Relaxed structures: Sb2SeTe2

Biaxial strain was applied to Sb2SeTe2 in the (001) plane. Positive strain is tensile. Indices refer to the conventional cell of the ordered crystal (C2/m). The atoms and the rest of the lattice relaxed, so that the only stress is the imposed one.

Sb2SeTe2 (C2/m), +0.5% biaxial strain in the (001) plane, relaxed in PBEsol (VASP):
{"group": "C2/m", "cell": {"a": 19.925, "b": 4.209, "c": 7.217, "beta": 98.24}, "sites": [["Sb", "4i", 0.145, 0.5, 0.0497], ["Sb", "4i", 0.1517, 0, 0.5406], ["Se", "4i", 0.0737, 0.5, 0.3516], ["Te", "4i", 0.0591, 0, 0.8414], ["Te", "4i", 0.2484, 0.5, 0.7528]]}

Sb2SeTe2 (C2/m), +1% biaxial strain in the (001) plane, relaxed in PBEsol (VASP):
{"group": "C2/m", "cell": {"a": 20.024, "b": 4.23, "c": 7.191, "beta": 98.54}, "sites": [["Sb", "4i", 0.145, 0.5, 0.0493], ["Sb", "4i", 0.1522, 0, 0.5408], ["Se", "4i", 0.0746, 0.5, 0.3511], ["Te", "4i", 0.0596, 0, 0.8406], ["Te", "4i", 0.2486, 0.5, 0.7531]]}

Sb2SeTe2 (C2/m), +1.5% biaxial strain in the (001) plane, relaxed in PBEsol (VASP):
{"group": "C2/m", "cell": {"a": 20.123, "b": 4.251, "c": 7.17, "beta": 98.81}, "sites": [["Sb", "4i", 0.1453, 0.5, 0.0489], ["Sb", "4i", 0.1527, 0, 0.5407], ["Se", "4i", 0.0754, 0.5, 0.3506], ["Te", "4i", 0.0603, 0, 0.8398], ["Te", "4i", 0.2488, 0.5, 0.7534]]}

Sb2SeTe2 (C2/m), +1.5% biaxial strain in the (001) plane, other dimensions held, relaxed in PBEsol (VASP):
{"group": "C2/m", "cell": {"a": 20.123, "b": 4.251, "c": 7.245, "beta": 98.08}, "sites": [["Sb", "4i", 0.1459, 0.5, 0.0519], ["Sb", "4i", 0.1529, 0, 0.5421], ["Se", "4i", 0.0761, 0.5, 0.3537], ["Te", "4i", 0.0615, 0, 0.8448], ["Te", "4i", 0.2485, 0.5, 0.7525]]}
